Computed properties of Rh4AlZn3 (Im-3m)

Rh4AlZn3 was modelled from RhZn (Pm-3m) by replacing 25% of the Zn by Al in an ordered pattern.

We optimised the atoms and lattice with plane-wave PBEsol in VASP, keeping the symmetry.

Computing times, on virtual CPUs of a shared Intel Xeon server
Method | k-points | One run
PBEsol (VASP) | 9×9×9 | 1.7 min on 1 CPU
One run is the wall time to compute the 8-atom cell from scratch, at fixed geometry with those k-points, plus any analysis of its bands, orbitals and charges, which differs between methods.

The thermal expansion is from quasi-harmonic theory to first order, for the perfect crystal. Against 85 measured crystals, PBEsol's mean coefficient was typically 8% off in insulators and 12% in metals, mostly too low, and one time in ten a quarter off or more. The phonons were computed in supercells, with k-meshes of their own and a smearing of 0.3 eV. The heat capacity is that of harmonic phonons and any free electrons at the static lattice, with the work of expansion. Against 97 measured crystals, PBEsol's heat capacity was typically 1.5% off, and one time in ten 5% or more.

The crystal is cubic (Im-3m). Its primitive cell in fractional coordinates:
a, b, c = 5.15, 5.15, 5.15 Å; α, β, γ = 109.47°, 109.47°, 109.47°
Al 0.5 0 0
Zn 0.5 0.5 0.5
Zn 0 0 0.5
Zn 0 0.5 0
Rh 0 0 0
Rh 0 0.5 0.5
Rh 0.5 0 0.5
Rh 0.5 0.5 0

Property | PBEsol
Formation energy (eV/atom) | −0.570
Volume per atom (Å³) | 13.14
Mean linear thermal expansion coefficient at 300 K (10⁻⁶/K) | 9.85
Heat capacity at constant pressure at 300 K (J/(K·mol of atoms)) | 23.9

It has no band gap in PBEsol, and the states at the Fermi level are mainly Rh d.

At 0 K, PBEsol finds no imaginary vibration at the zone centre. Its PBEsol energy of mixing from RhZn and RhAl in the Pm-3m structure is −27 meV/atom.